Relaxed structures: CaYAuGe

Films of CaYAuGe with (110) faces were cut to different thicknesses. Each has the bulk's composition, and bare surfaces. The in-plane lattice was held at the bulk's, and all atoms relaxed.

The (110) surface of CaYAuGe (F-43m), 5.0 Å film, relaxed in r2SCAN:
8
Lattice="7.1839 0 0 0 5.0798 0 0 0 15.513" pbc="T T F"
Ca 3.522 2.54 6.091
Ge 1.484 0 6.491
Au 5.722 0 6.638
Y 0.048 2.54 6.939
Y 3.64 0 8.574
Au 2.13 2.54 8.875
Ge 5.076 2.54 9.022
Ca 7.114 0 9.422

The (110) surface of CaYAuGe (F-43m), 5.0 Å film, relaxed in PBEsol:
8
Lattice="7.1078 0 0 0 5.026 0 0 0 15.513" pbc="T T F"
Ca 3.495 2.513 6.103
Ge 1.471 0 6.507
Au 5.663 0 6.69
Y 0.033 2.513 6.918
Y 3.587 0 8.595
Au 2.109 2.513 8.823
Ge 5.025 2.513 9.006
Ca 7.049 0 9.41

The (110) surface of CaYAuGe (F-43m), 5.0 Å film, relaxed in r2SCAN+SOC:
8
Lattice="7.1735 0 0 0 5.0724 0 0 0 15.513" pbc="T T F"
Ca 3.521 2.536 6.087
Ge 1.47 0 6.479
Au 5.728 0 6.66
Y 0.042 2.536 6.939
Y 3.628 0 8.574
Au 2.141 2.536 8.853
Ge 5.056 2.536 9.034
Ca 7.108 0 9.426

The (110) surface of CaYAuGe (F-43m), 7.5 Å film, relaxed in r2SCAN:
12
Lattice="7.1839 0 0 0 5.0798 0 0 0 18.026" pbc="T T F"
Ca 3.555 2.54 6.255
Ge 1.649 0 6.375
Au 5.467 0 6.702
Y 0.062 2.54 6.702
Ca 0.028 0 9.013
Y 3.571 0 9.013
Au 2.006 2.54 9.013
Ge 5.259 2.54 9.013
Au 5.467 0 11.324
Y 0.062 2.54 11.324
Ge 1.649 0 11.651
Ca 3.555 2.54 11.771

The (110) surface of CaYAuGe (F-43m), 7.5 Å film, relaxed in PBEsol:
12
Lattice="7.1078 0 0 0 5.026 0 0 0 18.026" pbc="T T F"
Ca 3.522 2.513 6.274
Ge 1.63 0 6.401
Au 5.413 0 6.734
Y 0.046 2.513 6.717
Ca 0.035 0 9.013
Y 3.531 0 9.013
Au 1.996 2.513 9.013
Ge 5.201 2.513 9.013
Au 5.413 0 11.292
Y 0.046 2.513 11.309
Ge 1.63 0 11.625
Ca 3.522 2.513 11.752

The (110) surface of CaYAuGe (F-43m), 7.5 Å film, relaxed in r2SCAN+SOC:
12
Lattice="7.1735 0 0 0 5.0724 0 0 0 18.026" pbc="T T F"
Ca 3.549 2.536 6.257
Ge 1.631 0 6.36
Au 5.467 0 6.717
Y 0.056 2.536 6.706
Ca 0.04 0 9.013
Y 3.568 0 9.013
Au 2.016 2.536 9.013
Ge 5.25 2.536 9.013
Au 5.467 0 11.309
Y 0.056 2.536 11.32
Ge 1.631 0 11.666
Ca 3.549 2.536 11.769

The (110) surface of CaYAuGe (F-43m), 10.1 Å film, relaxed in r2SCAN:
16
Lattice="7.1839 0 0 0 5.0798 0 0 0 20.539" pbc="T T F"
Ca 3.551 2.54 6.213
Ge 1.623 0 6.415
Y 0.049 2.54 6.646
Au 5.519 0 6.69
Y 3.571 0 8.908
Au 1.929 2.54 8.877
Ge 5.316 2.54 8.915
Ca 7.179 0 9.125
Ca 3.587 2.54 11.414
Ge 1.724 0 11.624
Y 7.163 2.54 11.631
Au 5.52 0 11.662
Au 1.927 2.54 13.849
Y 3.641 0 13.893
Ge 5.215 2.54 14.124
Ca 7.143 0 14.326

The (110) surface of CaYAuGe (F-43m), 10.1 Å film, relaxed in PBEsol:
16
Lattice="7.1078 0 0 0 5.026 0 0 0 20.539" pbc="T T F"
Ca 3.521 2.513 6.244
Ge 1.615 0 6.469
Y 0.033 2.513 6.655
Au 5.454 0 6.754
Au 1.906 2.513 8.867
Ge 5.26 2.513 8.913
Y 3.534 0 8.961
Ca 0.001 0 9.141
Ca 3.555 2.513 11.398
Ge 1.706 0 11.626
Y 7.088 2.513 11.578
Au 5.459 0 11.672
Au 1.9 2.513 13.785
Y 3.587 0 13.884
Ge 5.169 2.513 14.07
Ca 7.075 0 14.295

The (110) surface of CaYAuGe (F-43m), 10.1 Å film, relaxed in r2SCAN+SOC:
16
Lattice="7.1735 0 0 0 5.0724 0 0 0 20.539" pbc="T T F"
Ca 3.546 2.536 6.2
Ge 1.601 0 6.402
Y 0.04 2.536 6.647
Au 5.521 0 6.707
Au 1.949 2.536 8.848
Y 3.566 0 8.907
Ge 5.299 2.536 8.908
Ca 7.171 0 9.134
Ca 3.585 2.536 11.405
Ge 1.713 0 11.631
Y 7.152 2.536 11.631
Au 5.535 0 11.691
Au 1.935 2.536 13.832
Y 3.627 0 13.892
Ge 5.188 2.536 14.137
Ca 7.133 0 14.339
